Relaxed structures: Au2CuInSn4

A uniaxial stress strained Au2CuInSn4 along [100]. Positive strain is tensile. Indices refer to the conventional cell of the ordered crystal (P2/m). The atoms and the rest of the lattice relaxed, so that the only stress is the imposed one.

Au2CuInSn4 (P2/m), relaxed in r2SCAN (VASP):
{"group": "P2/m", "cell": {"a": 5.506, "b": 4.339, "c": 7.949, "beta": 96.76}, "sites": [["Au", "1a", 0, 0, 0], ["Au", "1f", 0, 0.5, 0.5], ["Cu", "1d", 0.5, 0, 0], ["In", "1h", 0.5, 0.5, 0.5], ["Sn", "2m", 0.2084, 0, 0.694], ["Sn", "2n", 0.2881, 0.5, 0.1368]]}

Au2CuInSn4 (P2/m), relaxed in PBEsol (GPAW):
{"group": "P2/m", "cell": {"a": 5.432, "b": 4.273, "c": 7.962, "beta": 95.81}, "sites": [["Au", "1a", 0, 0, 0], ["Au", "1f", 0, 0.5, 0.5], ["Cu", "1d", 0.5, 0, 0], ["In", "1h", 0.5, 0.5, 0.5], ["Sn", "2m", 0.2122, 0, 0.6965], ["Sn", "2n", 0.2838, 0.5, 0.1435]]}

Au2CuInSn4 (P2/m), +0.75% uniaxial strain along [100], relaxed in r2SCAN (VASP):
{"group": "P2/m", "cell": {"a": 5.548, "b": 4.328, "c": 7.933, "beta": 97.04}, "sites": [["Au", "1a", 0, 0, 0], ["Au", "1f", 0, 0.5, 0.5], ["Cu", "1d", 0.5, 0, 0], ["In", "1h", 0.5, 0.5, 0.5], ["Sn", "2m", 0.208, 0, 0.6942], ["Sn", "2n", 0.2888, 0.5, 0.1365]]}

Au2CuInSn4 (P2/m), +0.75% uniaxial strain along [100], relaxed in PBEsol (GPAW):
{"group": "P2/m", "cell": {"a": 5.472, "b": 4.27, "c": 7.932, "beta": 96.08}, "sites": [["Au", "1a", 0, 0, 0], ["Au", "1f", 0, 0.5, 0.5], ["Cu", "1d", 0.5, 0, 0], ["In", "1h", 0.5, 0.5, 0.5], ["Sn", "2m", 0.2117, 0, 0.6961], ["Sn", "2n", 0.2845, 0.5, 0.1425]]}

Au2CuInSn4 (P2/m), +1.5% uniaxial strain along [100], relaxed in r2SCAN (VASP):
{"group": "P2/m", "cell": {"a": 5.589, "b": 4.318, "c": 7.916, "beta": 97.33}, "sites": [["Au", "1a", 0, 0, 0], ["Au", "1f", 0, 0.5, 0.5], ["Cu", "1d", 0.5, 0, 0], ["In", "1h", 0.5, 0.5, 0.5], ["Sn", "2m", 0.2076, 0, 0.6944], ["Sn", "2n", 0.2895, 0.5, 0.1361]]}

Au2CuInSn4 (P2/m), +1.5% uniaxial strain along [100], relaxed in PBEsol (GPAW):
{"group": "P2/m", "cell": {"a": 5.513, "b": 4.262, "c": 7.909, "beta": 96.42}, "sites": [["Au", "1a", 0, 0, 0], ["Au", "1f", 0, 0.5, 0.5], ["Cu", "1d", 0.5, 0, 0], ["In", "1h", 0.5, 0.5, 0.5], ["Sn", "2m", 0.211, 0, 0.6961], ["Sn", "2n", 0.2854, 0.5, 0.1417]]}

Au2CuInSn4 (P2/m), +2.25% uniaxial strain along [100], relaxed in r2SCAN (VASP):
{"group": "P2/m", "cell": {"a": 5.631, "b": 4.307, "c": 7.9, "beta": 97.62}, "sites": [["Au", "1a", 0, 0, 0], ["Au", "1f", 0, 0.5, 0.5], ["Cu", "1d", 0.5, 0, 0], ["In", "1h", 0.5, 0.5, 0.5], ["Sn", "2m", 0.2072, 0, 0.6946], ["Sn", "2n", 0.2903, 0.5, 0.1355]]}

Au2CuInSn4 (P2/m), +2.25% uniaxial strain along [100], relaxed in PBEsol (GPAW):
{"group": "P2/m", "cell": {"a": 5.553, "b": 4.255, "c": 7.889, "beta": 96.74}, "sites": [["Au", "1a", 0, 0, 0], ["Au", "1f", 0, 0.5, 0.5], ["Cu", "1d", 0.5, 0, 0], ["In", "1h", 0.5, 0.5, 0.5], ["Sn", "2m", 0.2104, 0, 0.6962], ["Sn", "2n", 0.2862, 0.5, 0.1409]]}

Au2CuInSn4 (P2/m), +2.25% uniaxial strain along [100], other dimensions held, relaxed in r2SCAN (VASP):
{"group": "P2/m", "cell": {"a": 5.631, "b": 4.339, "c": 7.953, "beta": 96.93}, "sites": [["Au", "1a", 0, 0, 0], ["Au", "1f", 0, 0.5, 0.5], ["Cu", "1d", 0.5, 0, 0], ["In", "1h", 0.5, 0.5, 0.5], ["Sn", "2m", 0.2059, 0, 0.694], ["Sn", "2n", 0.2889, 0.5, 0.1352]]}

Au2CuInSn4 (P2/m), +2.25% uniaxial strain along [100], other dimensions held, relaxed in PBEsol (GPAW):
{"group": "P2/m", "cell": {"a": 5.553, "b": 4.272, "c": 7.967, "beta": 95.96}, "sites": [["Au", "1a", 0, 0, 0], ["Au", "1f", 0, 0.5, 0.5], ["Cu", "1d", 0.5, 0, 0], ["In", "1h", 0.5, 0.5, 0.5], ["Sn", "2m", 0.2096, 0, 0.6964], ["Sn", "2n", 0.2848, 0.5, 0.1416]]}
